Relaxed structures: SnSb

Films of SnSb with (100) faces were cut to different thicknesses. Each has the bulk's composition, and bare surfaces. The in-plane lattice was held at the bulk's, and all atoms relaxed.

The (100) surface of SnSb (I-4m2), 6.0 Å film, relaxed in PBEsol (VASP):
4
Lattice="3.1337 0 0 0 5.9482 0 0 0 15.98" pbc="T T F"
Sb 1.958 0 6.311
Sn 1.959 2.974 7.006
Sn 0.392 0 8.974
Sb 0.391 2.974 9.669

The (100) surface of SnSb (I-4m2), 11.9 Å film, relaxed in PBEsol (VASP):
8
Lattice="3.1337 0 0 0 5.9482 0 0 0 21.94" pbc="T T F"
Sb 1.064 0 6.22
Sn 1.349 2.974 6.763
Sn 1.028 0 9.172
Sb 1.258 2.974 9.676
Sb 2.825 0 12.264
Sn 2.595 2.974 12.768
Sn 2.916 0 15.177
Sb 2.631 2.974 15.72

The (100) surface of SnSb (I-4m2), 14.9 Å film, relaxed in PBEsol (VASP):
10
Lattice="3.1337 0 0 0 5.9482 0 0 0 24.92" pbc="T T F"
Sb 2.405 0 6.469
Sn 1.707 2.974 6.683
Sn 3.031 0 9.41
Sb 0.707 2.974 9.517
Sb 2.327 0 12.46
Sn 1.561 2.974 12.46
Sb 0.707 2.974 15.403
Sn 3.031 0 15.51
Sn 1.707 2.974 18.237
Sb 2.405 0 18.451
